Relaxed structures: K2BeGeTe4

Biaxial strain was applied to K2BeGeTe4 in the (001) plane. Positive strain is tensile. Indices refer to the conventional cell of the ordered crystal (I-4). The atoms and the rest of the lattice relaxed, so that the only stress is the imposed one.

K2BeGeTe4 (I-4), relaxed in LDA (GPAW):
{"group": "I-4", "cell": {"a": 7.618, "c": 8.528}, "sites": [["Be", "2b", 0, 0, 0.5], ["Ge", "2c", 0, 0.5, 0.25], ["K", "2a", 0, 0, 0], ["K", "2d", 0, 0.5, 0.75], ["Te", "8g", 0.1568, 0.7528, 0.3968]]}

K2BeGeTe4 (I-4), relaxed in rSCAN (GPAW):
{"group": "I-4", "cell": {"a": 7.741, "c": 9.019}, "sites": [["Be", "2b", 0, 0, 0.5], ["Ge", "2c", 0, 0.5, 0.25], ["K", "2a", 0, 0, 0], ["K", "2d", 0, 0.5, 0.75], ["Te", "8g", 0.1515, 0.7509, 0.3939]]}

K2BeGeTe4 (I-4), +1% biaxial strain in the (001) plane, relaxed in r2SCAN (our DFT code):
{"group": "I-4", "cell": {"a": 7.832, "c": 8.893}, "sites": [["Be", "2b", 0, 0, 0.5], ["Ge", "2c", 0, 0.5, 0.25], ["K", "2a", 0, 0, 0], ["K", "2d", 0, 0.5, 0.75], ["Te", "8g", 0.1496, 0.7509, 0.3947]]}

K2BeGeTe4 (I-4), +1% biaxial strain in the (001) plane, relaxed in PBEsol (our DFT code):
{"group": "I-4", "cell": {"a": 7.798, "c": 8.641}, "sites": [["Be", "2b", 0, 0, 0.5], ["Ge", "2c", 0, 0.5, 0.25], ["K", "2a", 0, 0, 0], ["K", "2d", 0, 0.5, 0.75], ["Te", "8g", 0.151, 0.7523, 0.3972]]}

K2BeGeTe4 (I-4), +1% biaxial strain in the (001) plane, relaxed in LDA (GPAW):
{"group": "I-4", "cell": {"a": 7.695, "c": 8.408}, "sites": [["Be", "2b", 0, 0, 0.5], ["Ge", "2c", 0, 0.5, 0.25], ["K", "2a", 0, 0, 0], ["K", "2d", 0, 0.5, 0.75], ["Te", "8g", 0.1549, 0.7525, 0.3976]]}

K2BeGeTe4 (I-4), +1% biaxial strain in the (001) plane, relaxed in rSCAN (GPAW):
{"group": "I-4", "cell": {"a": 7.818, "c": 8.894}, "sites": [["Be", "2b", 0, 0, 0.5], ["Ge", "2c", 0, 0.5, 0.25], ["K", "2a", 0, 0, 0], ["K", "2d", 0, 0.5, 0.75], ["Te", "8g", 0.1497, 0.7505, 0.3947]]}

K2BeGeTe4 (I-4), +2% biaxial strain in the (001) plane, relaxed in r2SCAN (our DFT code):
{"group": "I-4", "cell": {"a": 7.91, "c": 8.779}, "sites": [["Be", "2b", 0, 0, 0.5], ["Ge", "2c", 0, 0.5, 0.25], ["K", "2a", 0, 0, 0], ["K", "2d", 0, 0.5, 0.75], ["Te", "8g", 0.1476, 0.7506, 0.3955]]}

K2BeGeTe4 (I-4), +2% biaxial strain in the (001) plane, relaxed in PBEsol (our DFT code):
{"group": "I-4", "cell": {"a": 7.876, "c": 8.527}, "sites": [["Be", "2b", 0, 0, 0.5], ["Ge", "2c", 0, 0.5, 0.25], ["K", "2a", 0, 0, 0], ["K", "2d", 0, 0.5, 0.75], ["Te", "8g", 0.1489, 0.7521, 0.3979]]}

K2BeGeTe4 (I-4), +2% biaxial strain in the (001) plane, relaxed in LDA (GPAW):
{"group": "I-4", "cell": {"a": 7.771, "c": 8.298}, "sites": [["Be", "2b", 0, 0, 0.5], ["Ge", "2c", 0, 0.5, 0.25], ["K", "2a", 0, 0, 0], ["K", "2d", 0, 0.5, 0.75], ["Te", "8g", 0.1528, 0.7523, 0.3984]]}

K2BeGeTe4 (I-4), +2% biaxial strain in the (001) plane, relaxed in rSCAN (GPAW):
{"group": "I-4", "cell": {"a": 7.896, "c": 8.78}, "sites": [["Be", "2b", 0, 0, 0.5], ["Ge", "2c", 0, 0.5, 0.25], ["K", "2a", 0, 0, 0], ["K", "2d", 0, 0.5, 0.75], ["Te", "8g", 0.1478, 0.7502, 0.3955]]}

K2BeGeTe4 (I-4), +3% biaxial strain in the (001) plane, relaxed in r2SCAN (our DFT code):
{"group": "I-4", "cell": {"a": 7.988, "c": 8.674}, "sites": [["Be", "2b", 0, 0, 0.5], ["Ge", "2c", 0, 0.5, 0.25], ["K", "2a", 0, 0, 0], ["K", "2d", 0, 0.5, 0.75], ["Te", "8g", 0.1455, 0.7503, 0.3962]]}

K2BeGeTe4 (I-4), +3% biaxial strain in the (001) plane, relaxed in PBEsol (our DFT code):
{"group": "I-4", "cell": {"a": 7.953, "c": 8.421}, "sites": [["Be", "2b", 0, 0, 0.5], ["Ge", "2c", 0, 0.5, 0.25], ["K", "2a", 0, 0, 0], ["K", "2d", 0, 0.5, 0.75], ["Te", "8g", 0.1467, 0.7519, 0.3986]]}

K2BeGeTe4 (I-4), +3% biaxial strain in the (001) plane, relaxed in LDA (GPAW):
{"group": "I-4", "cell": {"a": 7.847, "c": 8.197}, "sites": [["Be", "2b", 0, 0, 0.5], ["Ge", "2c", 0, 0.5, 0.25], ["K", "2a", 0, 0, 0], ["K", "2d", 0, 0.5, 0.75], ["Te", "8g", 0.1506, 0.7521, 0.3991]]}

K2BeGeTe4 (I-4), +3% biaxial strain in the (001) plane, relaxed in rSCAN (GPAW):
{"group": "I-4", "cell": {"a": 7.973, "c": 8.675}, "sites": [["Be", "2b", 0, 0, 0.5], ["Ge", "2c", 0, 0.5, 0.25], ["K", "2a", 0, 0, 0], ["K", "2d", 0, 0.5, 0.75], ["Te", "8g", 0.1456, 0.7499, 0.3962]]}

K2BeGeTe4 (I-4), +3% biaxial strain in the (001) plane, other dimensions held, relaxed in r2SCAN (our DFT code):
{"group": "I-4", "cell": {"a": 7.988, "c": 9.017}, "sites": [["Be", "2b", 0, 0, 0.5], ["Ge", "2c", 0, 0.5, 0.25], ["K", "2a", 0, 0, 0], ["K", "2d", 0, 0.5, 0.75], ["Te", "8g", 0.1435, 0.7498, 0.3952]]}

K2BeGeTe4 (I-4), +3% biaxial strain in the (001) plane, other dimensions held, relaxed in PBEsol (our DFT code):
{"group": "I-4", "cell": {"a": 7.953, "c": 8.767}, "sites": [["Be", "2b", 0, 0, 0.5], ["Ge", "2c", 0, 0.5, 0.25], ["K", "2a", 0, 0, 0], ["K", "2d", 0, 0.5, 0.75], ["Te", "8g", 0.1444, 0.7513, 0.3977]]}

K2BeGeTe4 (I-4), +3% biaxial strain in the (001) plane, other dimensions held, relaxed in LDA (GPAW):
{"group": "I-4", "cell": {"a": 7.847, "c": 8.528}, "sites": [["Be", "2b", 0, 0, 0.5], ["Ge", "2c", 0, 0.5, 0.25], ["K", "2a", 0, 0, 0], ["K", "2d", 0, 0.5, 0.75], ["Te", "8g", 0.1485, 0.7514, 0.3982]]}

K2BeGeTe4 (I-4), +3% biaxial strain in the (001) plane, other dimensions held, relaxed in rSCAN (GPAW):
{"group": "I-4", "cell": {"a": 7.973, "c": 9.019}, "sites": [["Be", "2b", 0, 0, 0.5], ["Ge", "2c", 0, 0.5, 0.25], ["K", "2a", 0, 0, 0], ["K", "2d", 0, 0.5, 0.75], ["Te", "8g", 0.1436, 0.7494, 0.3952]]}
